Relaxed structures: CoAl5

The outermost plane of Al on both faces of a (001) film of CoAl5 was replaced by Fe, Ga or In. The film has 12 atoms in its cell. They relaxed, at the in-plane lattice that an earlier step gave it.

A (001) film of CoAl5, about 13 Å thick ({111} on the underlying cubic axes), relaxed in PBEsol (VASP):
12
Lattice="4.726 0 0 0 2.8118 0 0 0 23.8097" pbc="T T F"
Al 1.516 0 6.278
Al 3.992 1.406 6.74
Al 2.13 1.406 8.617
Co 4.587 0 8.739
Al 0.583 1.406 10.706
Al 2.998 0 10.786
Al 1.405 0 13.023
Al 3.819 1.406 13.103
Co 4.541 0 15.071
Al 2.272 1.406 15.192
Al 0.41 1.406 17.07
Al 2.886 0 17.532

A (001) film of CoAl5, about 13 Å thick ({111} on the underlying cubic axes), with Fe for the outermost Al, spin-polarized, relaxed in PBEsol (VASP):
12
Lattice="4.726 0 0 0 2.8118 0 0 0 24.252" pbc="T T F"
Fe 2.411 0 6.809
Al 0.058 1.406 6.993
Al 2.373 1.406 8.778
Co 4.509 0 9.042
Al 0.645 1.406 10.864
Al 3.045 0 11.043
Al 1.357 0 13.209
Al 3.757 1.406 13.388
Co 4.619 0 15.21
Al 2.029 1.406 15.474
Al 4.345 1.406 17.259
Fe 1.991 0 17.443

A (001) film of CoAl5, about 13 Å thick ({111} on the underlying cubic axes), with Ga for the outermost Al, relaxed in PBEsol (VASP):
12
Lattice="4.726 0 0 0 2.8118 0 0 0 24.252" pbc="T T F"
Ga 2.469 0 6.295
Al 0.119 1.406 7.039
Al 2.407 1.406 8.78
Co 4.502 0 9.025
Al 0.648 1.406 10.865
Al 3.041 0 11.048
Al 1.361 0 13.204
Al 3.754 1.406 13.387
Co 4.626 0 15.227
Al 1.995 1.406 15.472
Al 4.283 1.406 17.213
Ga 1.934 0 17.957

A (001) film of CoAl5, about 13 Å thick ({111} on the underlying cubic axes), with In for the outermost Al, relaxed in PBEsol (VASP):
12
Lattice="4.726 0 0 0 2.8118 0 0 0 24.252" pbc="T T F"
In 2.516 0 5.683
Al 0.153 1.406 7.05
Al 2.435 1.406 8.716
Co 4.545 0 9.001
Al 0.666 1.406 10.86
Al 3.051 0 11.02
Al 1.352 0 13.232
Al 3.736 1.406 13.392
Co 4.583 0 15.251
Al 1.968 1.406 15.536
Al 4.25 1.406 17.202
In 1.886 0 18.569
